Relaxed structures: Ga5AlN6

In Ga5AlN6, every Ga atom was replaced by Sc or In. Each began in the structure of Ga5AlN6, and the atoms and the lattice relaxed within its symmetry.

Sc5AlN6 (Cm), held on the lattice of Ga5AlN6, relaxed in PBEsol (VASP):
{"group": "Cm", "cell": {"a": 11.681, "b": 3.17, "c": 7.529, "beta": 105.19}, "sites": [["Al", "2a", 0.4064, 0, 0.2718], ["N", "2a", 0.0035, 0.5, 0.7324], ["N", "2a", 0.0196, 0.5, 0.1212], ["N", "2a", 0.2367, 0, 0.4886], ["N", "2a", 0.2544, 0, 0.1113], ["N", "2a", 0.2641, 0.5, 0.7931], ["N", "2a", 0.4642, 0.5, 0.3953], ["Sc", "2a", 0.1081, 0, 0.6409], ["Sc", "2a", 0.1092, 0, 0.2583], ["Sc", "2a", 0.1622, 0.5, 0.974], ["Sc", "2a", 0.3454, 0.5, 0.5661], ["Sc", "2a", 0.3762, 0, 0.8969]]}
